Relaxed structures: InGa5B2As8

In InGa5B2As8, every As atom was replaced by N, P or Sb. Each began in the structure of InGa5B2As8, and the atoms and the lattice relaxed within its symmetry.

InGa5B2As8 (R3m), relaxed in PBEsol (VASP):
{"group": "R3m", "cell": {"a": 3.887, "c": 77.151}, "sites": [["As", "3a", 0, 0, 0.0357], ["As", "3a", 0, 0, 0.1563], ["As", "3a", 0, 0, 0.2771], ["As", "3a", 0, 0, 0.4038], ["As", "3a", 0, 0, 0.5326], ["As", "3a", 0, 0, 0.6531], ["As", "3a", 0, 0, 0.78], ["As", "3a", 0, 0, 0.909], ["B", "3a", 0, 0, 0.2503], ["B", "3a", 0, 0, 0.377], ["Ga", "3a", 0, 0, 0.1247], ["Ga", "3a", 0, 0, 0.501], ["Ga", "3a", 0, 0, 0.6218], ["Ga", "3a", 0, 0, 0.7485], ["Ga", "3a", 0, 0, 0.8773], ["In", "3a", 0, 0, 0.0017]]}

InGa5B2N8 (R3m), unstable to distortion according to a learned potential, relaxed in PBEsol (VASP):
{"group": "R3m", "cell": {"a": 3.083, "c": 61.024}, "sites": [["B", "3a", 0, 0, 0.2512], ["B", "3a", 0, 0, 0.3786], ["Ga", "3a", 0, 0, 0.1248], ["Ga", "3a", 0, 0, 0.5013], ["Ga", "3a", 0, 0, 0.6207], ["Ga", "3a", 0, 0, 0.7483], ["Ga", "3a", 0, 0, 0.8778], ["In", "3a", 0, 0, 0.0019], ["N", "3a", 0, 0, 0.0372], ["N", "3a", 0, 0, 0.1561], ["N", "3a", 0, 0, 0.2757], ["N", "3a", 0, 0, 0.4032], ["N", "3a", 0, 0, 0.5326], ["N", "3a", 0, 0, 0.6516], ["N", "3a", 0, 0, 0.7796], ["N", "3a", 0, 0, 0.9095]]}

InGa5B2P8 (R3m), relaxed in PBEsol (VASP):
{"group": "R3m", "cell": {"a": 3.723, "c": 74.018}, "sites": [["B", "3a", 0, 0, 0.6229], ["B", "3a", 0, 0, 0.7495], ["Ga", "3a", 0, 0, 0.1225], ["Ga", "3a", 0, 0, 0.2516], ["Ga", "3a", 0, 0, 0.3783], ["Ga", "3a", 0, 0, 0.4989], ["Ga", "3a", 0, 0, 0.8753], ["In", "3a", 0, 0, 0.9983], ["P", "3a", 0, 0, 0.0908], ["P", "3a", 0, 0, 0.2201], ["P", "3a", 0, 0, 0.347], ["P", "3a", 0, 0, 0.4673], ["P", "3a", 0, 0, 0.5965], ["P", "3a", 0, 0, 0.7231], ["P", "3a", 0, 0, 0.8437], ["P", "3a", 0, 0, 0.9641]]}

InGa5B2Sb8 (R3m), relaxed in PBEsol (VASP):
{"group": "R3m", "cell": {"a": 4.199, "c": 83.34}, "sites": [["B", "3a", 0, 0, 0.6235], ["B", "3a", 0, 0, 0.7499], ["Ga", "3a", 0, 0, 0.1228], ["Ga", "3a", 0, 0, 0.2515], ["Ga", "3a", 0, 0, 0.3779], ["Ga", "3a", 0, 0, 0.499], ["Ga", "3a", 0, 0, 0.8753], ["In", "3a", 0, 0, 0.9983], ["Sb", "3a", 0, 0, 0.0911], ["Sb", "3a", 0, 0, 0.2199], ["Sb", "3a", 0, 0, 0.3465], ["Sb", "3a", 0, 0, 0.4674], ["Sb", "3a", 0, 0, 0.5961], ["Sb", "3a", 0, 0, 0.7225], ["Sb", "3a", 0, 0, 0.8437], ["Sb", "3a", 0, 0, 0.9646]]}

InGa5B2P8 (R3m), held on the lattice of InGa5B2As8, relaxed in r2SCAN (VASP):
{"group": "R3m", "cell": {"a": 3.901, "c": 77.206}, "sites": [["B", "3a", 0, 0, 0.6223], ["B", "3a", 0, 0, 0.7488], ["Ga", "3a", 0, 0, 0.1228], ["Ga", "3a", 0, 0, 0.2518], ["Ga", "3a", 0, 0, 0.3783], ["Ga", "3a", 0, 0, 0.4991], ["Ga", "3a", 0, 0, 0.8755], ["In", "3a", 0, 0, 0.999], ["P", "3a", 0, 0, 0.0909], ["P", "3a", 0, 0, 0.22], ["P", "3a", 0, 0, 0.3468], ["P", "3a", 0, 0, 0.4673], ["P", "3a", 0, 0, 0.5964], ["P", "3a", 0, 0, 0.7229], ["P", "3a", 0, 0, 0.8437], ["P", "3a", 0, 0, 0.9644]]}

InGa5B2P8 (R3m), held on the lattice of InGa5B2As8, relaxed in PBEsol (VASP):
{"group": "R3m", "cell": {"a": 3.887, "c": 77.151}, "sites": [["B", "3a", 0, 0, 0.6224], ["B", "3a", 0, 0, 0.7489], ["Ga", "3a", 0, 0, 0.1227], ["Ga", "3a", 0, 0, 0.2519], ["Ga", "3a", 0, 0, 0.3783], ["Ga", "3a", 0, 0, 0.4991], ["Ga", "3a", 0, 0, 0.8755], ["In", "3a", 0, 0, 0.9988], ["P", "3a", 0, 0, 0.0907], ["P", "3a", 0, 0, 0.2201], ["P", "3a", 0, 0, 0.3468], ["P", "3a", 0, 0, 0.4673], ["P", "3a", 0, 0, 0.5966], ["P", "3a", 0, 0, 0.723], ["P", "3a", 0, 0, 0.8437], ["P", "3a", 0, 0, 0.9643]]}
